Orthorhombic Rb2SiAsP from first principles

Rb2SiAsP was modelled from K2SiP2 (Ibam) by replacing 50% of the P by As in an ordered pattern, then replacing K by Rb.

HSE06: hybrid DFT (VASP), gave the structure
r2SCAN: meta-GGA DFT (VASP), relaxed for itself
PET-OMAD-S: machine-learned potential, relaxed for itself
LAK: meta-GGA DFT (VASP), at the HSE06 geometry

Computing times, on virtual CPUs of a shared Intel Xeon server
Method | k-points | One run
HSE06 (VASP) | 3×3×3 | 7.3 min on 12 CPUs
r2SCAN (VASP) | 5×5×5 | 8.3 min on 2 CPUs
LAK (VASP) | 5×5×5 | 15 min on 1 CPU
mTASK (VASP) | 5×5×5 | 9.9 min on 1 CPU
HSE12s (VASP) | 3×3×3 | 2.6 min on 16 CPUs
PET-OMAD-S | n/a | under 1 s on 1 CPU
One run is the wall time to compute the 10-atom cell from scratch, at fixed geometry with those k-points, plus any analysis of its bands, orbitals and charges, which differs between methods. Semilocal runs correct the energies, forces and stresses of HSE06 (VASP) for a coarse k-mesh, and a single run's time leaves them out.

The formation energy's elemental references include orthorhombic P. The HSE06 k-mesh is coarse, which can put its gap about 0.05 eV off.

Orthorhombic, Ima2 (No. 46), with a = 6.275 Å, b = 13.719 Å, c = 7.290 Å
Si 4a (0, 0, 0.247)
P 4b (1/4, 0.0889, 0.096)
As 4b (3/4, 0.0976, 0.410)
Rb 4b (1/4, 0.3519, 0.083), 4b (1/4, 0.6428, 0.414)

Property | Method and value
Band gap (eV) | HSE06 gives 1.82, r2SCAN gives 1.42, LAK gives 1.55
Formation energy (eV/atom) | HSE06 gives −0.520, r2SCAN gives −0.590, PET-OMAD-S gives −0.466
Volume per atom (Å³) | HSE06 gives 31.38, r2SCAN gives 31.23, PET-OMAD-S gives 30.37
Bulk modulus (GPa) | PET-OMAD-S gives 21
Harmonic-mean electron mass (m_e) | HSE06 gives 0.612, r2SCAN gives 0.665, LAK gives 0.638
Harmonic-mean hole mass (m_e) | HSE06 gives 0.84, r2SCAN gives 0.85, LAK gives 0.88

In HSE06 the gap is indirect. mTASK in the program VASP disagrees on the band gap, giving 2.81 eV.

At 0 K, PET-OMAD-S finds no imaginary vibration in a supercell of 80 atoms.